Relaxed structures: Rh

Hydrostatic pressure was applied to Rh. The atoms and the lattice relaxed at each pressure.

Rh (P63/mmc), at 4 GPa, relaxed in r2SCAN (our DFT code):
{"group": "P6_3/mmc", "cell": {"a": 2.691, "c": 4.33}, "sites": [["Rh", "2c", "1/3", "2/3", 0.25]]}

Rh (P63/mmc), at 4 GPa, relaxed in PBEsol (our DFT code):
{"group": "P6_3/mmc", "cell": {"a": 2.677, "c": 4.312}, "sites": [["Rh", "2c", "1/3", "2/3", 0.25]]}

Rh (P63/mmc), at 4 GPa, relaxed in LDA (VASP):
{"group": "P6_3/mmc", "cell": {"a": 2.659, "c": 4.283}, "sites": [["Rh", "2c", "1/3", "2/3", 0.25]]}

Rh (P63/mmc), at 4 GPa, relaxed in r2SCAN+rVV10 (our DFT code):
{"group": "P6_3/mmc", "cell": {"a": 2.683, "c": 4.32}, "sites": [["Rh", "2c", "1/3", "2/3", 0.25]]}

Rh (P63/mmc), at 8 GPa, relaxed in r2SCAN (our DFT code):
{"group": "P6_3/mmc", "cell": {"a": 2.679, "c": 4.313}, "sites": [["Rh", "2c", "1/3", "2/3", 0.25]]}

Rh (P63/mmc), at 8 GPa, relaxed in PBEsol (our DFT code):
{"group": "P6_3/mmc", "cell": {"a": 2.665, "c": 4.295}, "sites": [["Rh", "2c", "1/3", "2/3", 0.25]]}

Rh (P63/mmc), at 8 GPa, relaxed in LDA (VASP):
{"group": "P6_3/mmc", "cell": {"a": 2.649, "c": 4.268}, "sites": [["Rh", "2c", "1/3", "2/3", 0.25]]}

Rh (P63/mmc), at 8 GPa, relaxed in r2SCAN+rVV10 (our DFT code):
{"group": "P6_3/mmc", "cell": {"a": 2.671, "c": 4.303}, "sites": [["Rh", "2c", "1/3", "2/3", 0.25]]}

Rh (P63/mmc), at 12 GPa, relaxed in r2SCAN (our DFT code):
{"group": "P6_3/mmc", "cell": {"a": 2.668, "c": 4.297}, "sites": [["Rh", "2c", "1/3", "2/3", 0.25]]}

Rh (P63/mmc), at 12 GPa, relaxed in PBEsol (our DFT code):
{"group": "P6_3/mmc", "cell": {"a": 2.654, "c": 4.279}, "sites": [["Rh", "2c", "1/3", "2/3", 0.25]]}

Rh (P63/mmc), at 12 GPa, relaxed in LDA (VASP):
{"group": "P6_3/mmc", "cell": {"a": 2.639, "c": 4.253}, "sites": [["Rh", "2c", "1/3", "2/3", 0.25]]}

Rh (P63/mmc), at 12 GPa, relaxed in r2SCAN+rVV10 (our DFT code):
{"group": "P6_3/mmc", "cell": {"a": 2.66, "c": 4.287}, "sites": [["Rh", "2c", "1/3", "2/3", 0.25]]}
